Magnetic moments of ErNiGe2 (Immm)

The starting structure is Materials Project mp-582572.

Method
VASP relaxed the atoms and the lattice in PBE, with PBE PAW potentials (Ni_pv, Ge_d, Er_3), a 520 eV cutoff, Gaussian smearing of 0.1 eV and 6×6×6 k-points along the computed cell's own vectors. The spins are collinear and spin–orbit coupling is left out, so no moment has an orbital part. An atom's moment is the part within a sphere round it, so the atoms' moments needn't add up to the cell's.

Computing times, on virtual CPUs of a shared server
Method | k-points | Work | Runs | Total CPU time
PBE (VASP) | 6×6×6 | 1 cell of 16 atoms, relaxed | 4 | 6.3 h
A total includes any relaxation, mostly from another method's geometry, and further runs for band edges, spin states, other properties or references, whose cells and meshes can differ.

The 4f electrons of Er are frozen in the core, as in Er³⁺, so no computed moment includes theirs. By Hund's rules the free ion has 9 μB, from spin and orbit together, and a crystal's field can lower that. The PBE formation energy is against the pure elements, each relaxed by the same method, and has no fitted corrections. In a test on known compounds, such values lay typically 0.05 eV per atom from measured enthalpies, and over 0.18 in one case of ten. It doesn't show whether the crystal is stable against other compounds.

Structure
The crystal is orthorhombic, Immm (No. 71), with a = 4.151 Å, b = 8.491 Å, c = 15.889 Å. These and the sites are of the conventional cell, and the computed one has 16 atoms.

Element | Site | Position | Spin moment in PBE, without the 4f electrons of Er (μB)
Ni | 8l | 0, 0.2489, 0.3522 | 0.00
Ge | 8l | 0, 0.1576, 0.1958 | 0.00
Ge | 4j | 1/2, 0, 0.0797 | 0.00
Ge | 4i | 0, 0, 0.4230 | 0.00
Er | 4j | 0, 1/2, 0.2041 | 0.00
Er | 4g | 0, 0.2614, 0 | 0.00

Results
Property | Method and value
Net spin moment of the 16-atom cell, without the 4f electrons of Er | PBE gives 0.00 μB
Formation energy | PBE gives −0.688 eV/atom
Volume | PBE gives 17.50 Å³ per atom

In PBE the state given has no atom with a moment of 0.1 μB or more, and no gap or one of under 0.1 eV. Its spins started with sizes of 1.5 μB on Ni. The crystal was first relaxed from a start with parallel spins, and two other patterns of signs were then tried at that geometry. Both ended with much the same moments as the first. An order that wasn't tried may lie lower. The relaxation kept the symmetry of the atoms and their starting spins. Any distortions of under 0.02 Å were then averaged out. The crystal started in the space group C2/m and ended in Immm.

Experiment
The measured lattice constant a is 4.114 Å at 293 K (Salvador et al., 2004), while PBE gives 4.151 Å. The measured lattice constant b is 8.43 Å at 293 K (Salvador et al., 2004), while PBE gives 8.491 Å. The measured lattice constant c is 15.741 Å at 293 K (Salvador et al., 2004), while PBE gives 15.889 Å.